Relaxed structures: SnGe4C

In SnGe4C, a fraction x of the Sn atoms was replaced by Si. Every composition used one cell of 12 atoms with 2 of these sites, and the atoms and the lattice relaxed.

SnGe4C (Cm), relaxed in r2SCAN (VASP):
{"group": "Cm", "cell": {"a": 20.34, "b": 3.872, "c": 6.74, "beta": 109.25}, "sites": [["C", "2a", 0.3318, 0.5, 0.1859], ["C", "2a", 0.3377, 0, 0.6538], ["Ge", "2a", 0.0012, 0.5, 0.5158], ["Ge", "2a", 0.1227, 0, 0.1241], ["Ge", "2a", 0.1263, 0.5, 0.6243], ["Ge", "2a", 0.1679, 0, 0.8368], ["Ge", "2a", 0.1728, 0.5, 0.3374], ["Ge", "2a", 0.3046, 0.5, 0.4665], ["Ge", "2a", 0.4429, 0, 0.7701], ["Ge", "2a", 0.4937, 0.5, 0.9784], ["Sn", "2a", 0.3031, 0, 0.976], ["Sn", "2a", 0.4453, 0.5, 0.2808]]}

SnGe4C (Cm), relaxed in AM05 (SIESTA):
{"group": "Cm", "cell": {"a": 20.485, "b": 3.886, "c": 6.766, "beta": 109.16}, "sites": [["C", "2a", 0.3319, 0.5, 0.1851], ["C", "2a", 0.3371, 0, 0.6531], ["Ge", "2a", 0.0014, 0.5, 0.517], ["Ge", "2a", 0.1224, 0, 0.1242], ["Ge", "2a", 0.1266, 0.5, 0.6241], ["Ge", "2a", 0.1685, 0, 0.8382], ["Ge", "2a", 0.1734, 0.5, 0.3371], ["Ge", "2a", 0.3052, 0.5, 0.4672], ["Ge", "2a", 0.4415, 0, 0.7695], ["Ge", "2a", 0.4936, 0.5, 0.9783], ["Sn", "2a", 0.3037, 0, 0.9757], ["Sn", "2a", 0.4447, 0.5, 0.2806]]}

SnSiGe8C2 (Cm), relaxed in r2SCAN (VASP):
{"group": "Cm", "cell": {"a": 19.861, "b": 3.808, "c": 6.593, "beta": 109.31}, "sites": [["C", "2a", 0.3384, 0, 0.6561], ["C", "2a", 0.342, 0.5, 0.193], ["Ge", "2a", 0.121, 0, 0.1273], ["Ge", "2a", 0.1229, 0.5, 0.6172], ["Ge", "2a", 0.1664, 0, 0.8363], ["Ge", "2a", 0.1747, 0.5, 0.3381], ["Ge", "2a", 0.3071, 0.5, 0.4687], ["Ge", "2a", 0.4455, 0, 0.7731], ["Ge", "2a", 0.4902, 0.5, 0.9985], ["Ge", "2a", 0.4934, 0, 0.484], ["Si", "2a", 0.4426, 0.5, 0.2814], ["Sn", "2a", 0.3058, 0, 0.9764]]}

SnSiGe8C2 (Cm), relaxed in AM05 (SIESTA):
{"group": "Cm", "cell": {"a": 19.988, "b": 3.821, "c": 6.622, "beta": 109.27}, "sites": [["C", "2a", 0.3381, 0, 0.6559], ["C", "2a", 0.3416, 0.5, 0.192], ["Ge", "2a", 0.1206, 0, 0.1279], ["Ge", "2a", 0.1228, 0.5, 0.617], ["Ge", "2a", 0.167, 0, 0.8379], ["Ge", "2a", 0.1754, 0.5, 0.3389], ["Ge", "2a", 0.3079, 0.5, 0.4702], ["Ge", "2a", 0.4446, 0, 0.7714], ["Ge", "2a", 0.49, 0.5, 0.9985], ["Ge", "2a", 0.4933, 0, 0.4829], ["Si", "2a", 0.4422, 0.5, 0.2806], ["Sn", "2a", 0.3064, 0, 0.9767]]}

SiGe4C (Cm), unstable to distortion according to a learned potential, relaxed in r2SCAN (VASP):
{"group": "Cm", "cell": {"a": 19.594, "b": 3.622, "c": 6.816, "beta": 110.15}, "sites": [["C", "2a", 0.336, 0, 0.9664], ["C", "2a", 0.3383, 0.5, 0.5859], ["Ge", "2a", 0.1169, 0.5, 0.6181], ["Ge", "2a", 0.1305, 0, 0.1383], ["Ge", "2a", 0.1745, 0.5, 0.9915], ["Ge", "2a", 0.1765, 0, 0.5124], ["Ge", "2a", 0.306, 0.5, 0.0833], ["Ge", "2a", 0.4444, 0, 0.106], ["Ge", "2a", 0.4833, 0, 0.4842], ["Ge", "2a", 0.4995, 0.5, 0.9835], ["Si", "2a", 0.3078, 0, 0.6638], ["Si", "2a", 0.4363, 0.5, 0.6167]]}

SiGe4C (Cm), unstable to distortion according to a learned potential, relaxed in AM05 (SIESTA):
{"group": "Cm", "cell": {"a": 19.734, "b": 3.593, "c": 6.906, "beta": 110.25}, "sites": [["C", "2a", 0.3359, 0, 0.7059], ["C", "2a", 0.3373, 0.5, 0.0848], ["Ge", "2a", 0.0001, 0, 0.0252], ["Ge", "2a", 0.1155, 0.5, 0.609], ["Ge", "2a", 0.1309, 0, 0.1193], ["Ge", "2a", 0.1766, 0.5, 0.3589], ["Ge", "2a", 0.1771, 0, 0.838], ["Ge", "2a", 0.3089, 0.5, 0.5297], ["Ge", "2a", 0.4436, 0, 0.7869], ["Ge", "2a", 0.4817, 0, 0.4857], ["Si", "2a", 0.3084, 0, 0.9496], ["Si", "2a", 0.4339, 0.5, 0.257]]}
